Relaxed structures: WMoTe4

Shear strain was applied to WMoTe4 between [010] and [001]. The strain is the decrease of the right angle between them, in hundredths of a radian. Indices refer to the conventional cell of the ordered crystal (P21/m). Only the atoms relaxed in the strained cells.

WMoTe4 (P21/m), +1.5% shear strain between [010] and [001], relaxed in PBE+D3(BJ) (VASP):
{"group": "P-1", "cell": {"a": 3.484, "b": 6.297, "c": 13.408, "alpha": 86.5, "beta": 89.14, "gamma": 89.95}, "sites": [["Mo", "2i", 0.25, 0.8184, 0.0081], ["Te", "2i", 0.2426, 0.5606, 0.6561], ["Te", "2i", 0.2454, 0.4131, 0.106], ["Te", "2i", 0.2541, 0.9421, 0.3929], ["Te", "2i", 0.2575, 0.0938, 0.8457], ["W", "2i", 0.2501, 0.3233, 0.4927]]}

WMoTe4 (P21/m), +3% shear strain between [010] and [001], relaxed in PBE+D3(BJ) (VASP):
{"group": "P-1", "cell": {"a": 3.485, "b": 6.297, "c": 13.409, "alpha": 86.49, "beta": 88.28, "gamma": 89.89}, "sites": [["Mo", "2i", 0.25, 0.8184, 0.0081], ["Te", "2i", 0.2353, 0.5605, 0.6561], ["Te", "2i", 0.2407, 0.4131, 0.1059], ["Te", "2i", 0.2584, 0.9421, 0.393], ["Te", "2i", 0.2651, 0.094, 0.8457], ["W", "2i", 0.2503, 0.3233, 0.4926]]}

WMoTe4 (P21/m), +4.5% shear strain between [010] and [001], relaxed in PBE+D3(BJ) (VASP):
{"group": "P-1", "cell": {"a": 3.485, "b": 6.297, "c": 13.411, "alpha": 86.49, "beta": 87.42, "gamma": 89.84}, "sites": [["Mo", "2i", 0.2499, 0.8185, 0.0081], ["Te", "2i", 0.2278, 0.5602, 0.6561], ["Te", "2i", 0.236, 0.4131, 0.1057], ["Te", "2i", 0.2626, 0.9421, 0.3932], ["Te", "2i", 0.2728, 0.0942, 0.8457], ["W", "2i", 0.2505, 0.3233, 0.4926]]}
